Computed properties of Pb3Hf2TiO9 (P4/mmm)

The starting structure is that of PbHfO3 (Pm-3m), with 1/3 of the Hf replaced by Ti in one ordered arrangement.

Method
VASP relaxed the cell in PBE, with PBE PAW potentials (O, Ti_sv, Hf_pv, Pb_d), a 520 eV cutoff, Gaussian smearing of 0.02 eV. That geometry also served for the hybrid r2SCANh (VASP) and PBEsol+U (Quantum ESPRESSO; U = 3.5 eV on Ti 3d with atomic projectors).

Computing times, on virtual CPUs of a shared server
Method | k-points | One run
PBE (VASP) | 6×6×2 | not given
PBEsol+U (Quantum ESPRESSO) | 6×6×2 | 20 min on 2 CPUs
MS2 (VASP) | 6×6×2 | not given
r2SCANh (VASP) | 3×3×1 | not given
One run is the wall time to compute the 15-atom cell from scratch, at fixed geometry with those k-points, plus any analysis of its bands, orbitals and charges, which differs between methods.

A machine-learned potential finds that this structure, once disturbed, distorts and gains at least 34 meV per atom. The r2SCANh k-mesh misses a band edge, which was reached by a step of 0.48 eV along the PBE bands. Spin-orbit coupling is left out of the properties listed below, though the crystal holds Pb.

Structure
The crystal is tetragonal (P4/mmm). Its primitive cell in fractional coordinates:
a, b, c = 4.109, 4.109, 12.22 Å; α, β, γ = 90°, 90°, 90°
O 0 0.5 0.8296
O 0.5 0 0.8296
O 0.5 0.5 0.6574
O 0 0.5 0.1704
O 0.5 0 0.1704
O 0.5 0.5 0
O 0 0.5 0.5
O 0.5 0 0.5
O 0.5 0.5 0.3426
Ti 0.5 0.5 0.5
Hf 0.5 0.5 0.83
Hf 0.5 0.5 0.17
Pb 0 0 0.6558
Pb 0 0 0
Pb 0 0 0.3442

Properties
Property | Method and value
Band gap (eV) | PBE gives 1.74, r2SCANh gives 2.79, PBEsol+U gives 2.19
Formation energy (eV/atom) | PBE gives −2.463
Volume per atom (Å³) | PBE gives 13.75
Harmonic-mean electron mass (m_e) | PBE gives 0.800

In PBE the gap is direct; the valence edge is mainly O p; the conduction edge is mainly Ti d.

Stability
At 0 K, PBE finds it unstable, with imaginary vibration at the zone centre (down to 232i cm⁻¹).